MgPb2Zn3S6 (P4/mmm)

MgPb2Zn3S6 was built from MgPb2Cd3Te6 (P4/mmm; itself made from PbCdTe2 by substitution) by replacing Te by S, then replacing Cd by Zn.

Method
GPAW relaxed the cell in PBE, with GPAW's PBE PAW data sets, plane waves to 550 eV, Gaussian smearing of 0.1 eV. A copy was also relaxed with the machine-learned potential PET-OMAD-S.

Computing times, on virtual CPUs of a shared server
Method | k-points | One run
PBE (GPAW) | 8×8×2 | 6.1 min on 6 CPUs
HSE06 (VASP) | 5×5×1 | not given
PET-OMAD-S | n/a | under 1 s on 1 CPU
One run is the wall time to compute the 12-atom cell from scratch, at fixed geometry with those k-points, plus any analysis of its bands, orbitals and charges, which differs between methods.

A machine-learned potential finds that this structure, once disturbed, distorts and gains at least 154 meV per atom. The density of states is a broadened average over interpolated bands, and can be 20% or more from the value at the Fermi level itself. The formation energy's elemental references include the S8 molecule.

Structure
The crystal is tetragonal (P4/mmm). Its primitive cell in JSON:
{"lattice_angstrom": [[0.0, -2.7511, 2.7511], [0.0, 2.7511, 2.7511], [-16.6196, 0.0, 0.0]], "species": ["Mg", "Zn", "Zn", "Zn", "S", "S", "S", "S", "S", "S", "Pb", "Pb"], "fractional": [[0.5, 0.5, 0.0], [0.0, 0.0, 0.8511], [0.0, 0.0, 0.1489], [0.0, 0.0, 0.5], [0.0, 0.0, 0.0], [0.5, 0.5, 0.8506], [0.0, 0.0, 0.2989], [0.5, 0.5, 0.1494], [0.0, 0.0, 0.7011], [0.5, 0.5, 0.5], [0.5, 0.5, 0.3206], [0.5, 0.5, 0.6794]]}

Properties
Method | Formation energy (eV/atom) | Volume per atom (Å³) | Density of states within 0.4 eV of E_F (states/eV per atom) | Highest phonon at Γ (cm⁻¹)
PBE | −0.524 | 20.96 | 0.15 | n/a
PET-OMAD-S | −0.551 | 20.05 | n/a | 357

It has no band gap in PBE, and the states at the Fermi level are mainly S p and Pb s. Local-orbital vdW-DF-C09 in the program SIESTA disagrees on the formation energy, giving −0.725 eV/atom.

Stability
At 0 K, local-orbital vdW-DF-C09 in the program SIESTA finds it unstable, with imaginary vibration at the zone centre (down to 104i cm⁻¹).